Tetragonal Ba2ScSbO6 from first principles

This crystal was built from Ba2InNbO6 (P4/mmm; itself made from SrTiO3 by substitution) by replacing Nb by Sb, then replacing In by Sc.

Method
The geometry is from PBEsol (420 eV cutoff) under symmetry constraints. Single-point runs followed with the hybrid HSEsol. Values from the machine-learned potential SevenNet-l3i5 follow a separate relaxation.

Computing times, on virtual CPUs of a shared Intel Xeon (Granite Rapids) server
Method | k-points | One run
PBEsol | 8×8×4 | 18 s on 1 CPU
r2SCAN | 8×8×4 | 50 s on 1 CPU
HSEsol | 5×5×2 | 1.9 min on 2 CPUs
SevenNet-l3i5 | n/a | under 1 s on 1 CPU
One run is the wall time to compute the 10-atom cell from scratch, at fixed geometry with those k-points, plus any analysis of its bands, orbitals and charges, which differs between methods.

The HSEsol k-mesh misses a band edge, which was reached by a step of 0.15 eV along the PBEsol bands.

Structure
Tetragonal, P4/mmm (No. 123), with a = 4.105 Å, c = 8.205 Å
O 2f (0, 1/2, 0), 2h (1/2, 1/2, 0.265), 2e (0, 1/2, 1/2)
Sb 1d (1/2, 1/2, 1/2)
Sc 1c (1/2, 1/2, 0)
Ba 2g (0, 0, 0.231)

Sc has 6 O at 2.05 to 2.17 Å; Sb has 6 O at 1.93 to 2.05 Å.

Properties
Property | Method and value
Band gap (eV) | PBEsol gives 0.67, HSEsol gives 2.03
Formation energy (eV/atom) | PBEsol gives −2.695, SevenNet-l3i5 gives −2.588
Volume per atom (Å³) | PBEsol gives 13.82, SevenNet-l3i5 gives 14.49
Bulk modulus (GPa) | PBEsol gives 142, SevenNet-l3i5 gives 122
Harmonic-mean electron mass (m_e) | PBEsol gives 0.357
Shear modulus (GPa) | PBEsol gives 94, SevenNet-l3i5 gives 84

In PBEsol the gap is indirect; the valence edge is mainly O p; the conduction edge is mainly Sb s and O p.

Experiment
A sample of this composition has been made, with a cell that fits Fm-3m (Ray et al., 2015).

Stability
At 0 K, PBEsol finds no imaginary vibration at the zone centre.